Relaxed structures: Ga3AlS6

Films of Ga3AlS6 with (010) faces were cut to different thicknesses. Each has the bulk's composition, and bare surfaces. Indices refer to the conventional cell of the ordered crystal (Cm). The in-plane lattice was held at the bulk's, and all atoms relaxed.

Ga3AlS6 (Cm), relaxed in PBE (GPAW):
{"group": "Cm", "cell": {"a": 15.593, "b": 3.672, "c": 7.093, "beta": 103.02}, "sites": [["Al", "2a", 0.1619, 0.5, 0.3275], ["Ga", "2a", 0.0871, 0, 0.8099], ["Ga", "2a", 0.3404, 0, 0.6985], ["Ga", "2a", 0.4137, 0.5, 0.2087], ["S", "2a", 0.0028, 0.5, 0.2169], ["S", "2a", 0.1721, 0, 0.5661], ["S", "2a", 0.1762, 0, 0.1167], ["S", "2a", 0.3192, 0.5, 0.9038], ["S", "2a", 0.3268, 0.5, 0.4416], ["S", "2a", 0.4998, 0, 0.7103]]}

The (010) surface of Ga3AlS6 (Cm), 3.7 Å film, relaxed in PBE (GPAW):
20
Lattice="7.0928 -0.0011 0 -3.5107 15.1937 0 0 0 14.8284" pbc="T T F"
S 5.362 5.223 5.706
S -1.732 9.921 5.682
S 2.004 10.596 6.441
S 1.842 0.348 6.534
S 1.556 4.549 6.505
S 1.703 14.901 6.51
Ga -0.12 6.169 6.942
Ga 3.707 9.039 6.903
Ga 3.652 5.302 7.188
Al -0.064 9.916 7.158
Ga 1.897 12.899 7.641
Al 1.691 2.319 7.67
Ga 5.462 1.442 7.926
Ga -1.875 13.766 7.886
S 3.458 7.304 8.318
S 0.087 7.945 8.295
S -0.2 12.146 8.324
S 3.76 2.999 8.388
S 0.023 2.324 9.147
S 3.606 12.82 9.123

The (010) surface of Ga3AlS6 (Cm), 5.5 Å film, relaxed in PBE (GPAW):
30
Lattice="7.0928 -0.0011 0 -3.5107 15.1937 0 0 0 16.6568" pbc="T T F"
S 2.212 11.55 5.116
S 1.414 3.592 5.168
S 5.302 0.171 6.235
S -1.737 15.062 6.253
S 5.158 5.286 6.38
S -1.547 9.882 6.433
Ga 1.839 13.167 6.615
Al 1.7 2.02 6.686
Ga 0.219 4.68 6.732
Ga 3.403 10.529 6.742
Ga 5.219 0.971 8.328
S 0.008 2.535 8.328
S 3.362 2.545 8.328
Ga 4.025 4.924 8.328
S 1.629 5.772 8.328
S 1.932 9.479 8.328
Al -0.422 10.318 8.328
S 0.167 12.627 8.328
S 3.574 12.63 8.328
Ga -1.689 14.212 8.328
Ga 0.219 4.68 9.924
Ga 3.403 10.529 9.915
Al 1.7 2.02 9.971
Ga 1.839 13.167 10.042
S -1.547 9.882 10.224
S 5.158 5.286 10.277
S 5.302 0.171 10.422
S -1.737 15.062 10.404
S 1.414 3.592 11.489
S 2.212 11.55 11.541

The (010) surface of Ga3AlS6 (Cm), 7.3 Å film, relaxed in PBE (GPAW):
40
Lattice="7.0928 -0.0011 0 -3.5107 15.1937 0 0 0 18.4852" pbc="T T F"
S -0.714 3.688 6.202
S 0.902 11.208 6.175
S 4.315 11.504 6.183
S 2.637 3.923 6.291
S 5.288 0.011 6.881
S 1.803 0.136 6.855
Ga 2.794 10.033 7.004
Ga 0.787 5.162 7.06
S 3.459 7.898 7.144
S 0.092 7.281 7.304
Ga 4.648 4.16 7.531
Al -1.054 11.03 7.465
Ga 1.552 13.073 7.462
Al 2.04 2.147 7.689
S -0.362 12.669 8.935
Ga -1.895 14.49 8.938
S 3.961 2.468 9.033
Ga 5.552 0.572 9.089
S -1.339 9.585 9.185
S 3.109 13.291 9.221
S 0.416 1.988 9.3
S 4.864 5.694 9.265
Ga 3.797 8.169 9.396
S 1.393 5.072 9.55
Ga -0.14 6.893 9.547
S 2.206 10.064 9.452
Al 0.285 9.744 10.796
Al 0.702 3.433 11.02
Ga 3.307 5.476 11.024
Ga 2.893 11.756 10.954
S -1.663 14.878 11.181
S 5.215 0.301 11.341
Ga -0.968 12.759 11.426
Ga 4.549 2.436 11.481
S 3.533 7.608 11.604
S 0.047 7.733 11.63
S 0.882 11.52 12.194
S 2.658 3.612 12.31
S 6.071 3.907 12.302
S -2.469 11.285 12.283
